Crystal record: PrNi3Ge2 (P6/mmm)

The starting structure is that of ErCo3Si2 (Imma), with Er replaced by Pr, Co replaced by Ni, and Si replaced by Ge.

VASP relaxed the atoms and the lattice in PBE, with PBE PAW potentials (Ni_pv, Ge_d, Pr_3), a 520 eV cutoff, Gaussian smearing of 0.1 eV and 6×6×6 k-points along the computed cell's own vectors. The spins are collinear and spin–orbit coupling is left out, so no moment has an orbital part. An atom's moment is the part within a sphere round it, so the atoms' moments needn't add up to the cell's.

Computing times, on virtual CPUs of a shared Intel Xeon server
Method | k-points | Work | Runs | Total CPU time
PBE (VASP) | 6×6×6 | 1 cell of 12 atoms, relaxed | 7 | 9.4 h
A total includes any relaxation, mostly from another method's geometry, and further runs for band edges, spin states, other properties or references, whose cells and meshes can differ.

The 4f electrons of Pr are frozen in the core, as in Pr³⁺, so no computed moment includes theirs. By Hund's rules the free ion has 3.2 μB, from spin and orbit together, and a crystal's field can lower that. The PBE formation energy is against the pure elements, each relaxed by the same method, and has no fitted corrections. In a test on known compounds, such values lay typically 0.05 eV per atom from measured enthalpies, and over 0.18 in one case of ten. It doesn't show whether the crystal is stable against other compounds.

The crystal is hexagonal, P6/mmm (No. 191), with a = 5.440 Å, c = 3.697 Å. These and the sites are of the conventional cell, and the computed one has 12 atoms.

Element | Site | Position | Spin moment in PBE, without the 4f electrons of Pr (μB)
Ni | 3g | 0, 1/2, 1/2 | 0.00
Ge | 2c | 1/3, 2/3, 0 | 0.00
Pr | 1a | 0, 0, 0 | 0.00

Property | Method and value
Net spin moment of the 12-atom cell, without the 4f electrons of Pr | PBE gives 0.02 μB
Formation energy | PBE gives −0.481 eV/atom
Volume | PBE gives 15.79 Å³ per atom

In PBE the state given has no atom with a moment of 0.1 μB or more, and no gap or one of under 0.1 eV. Its spins started with sizes of 1.5 μB on Ni. The crystal was first relaxed from a start with parallel spins, and two other patterns of signs were then tried at that geometry. Both ended with much the same moments as the first. An order that wasn't tried may lie lower. The relaxation kept the symmetry of the atoms and their starting spins. Any distortions of under 0.02 Å were then averaged out. The crystal started in the space group Imma and ended in P6/mmm.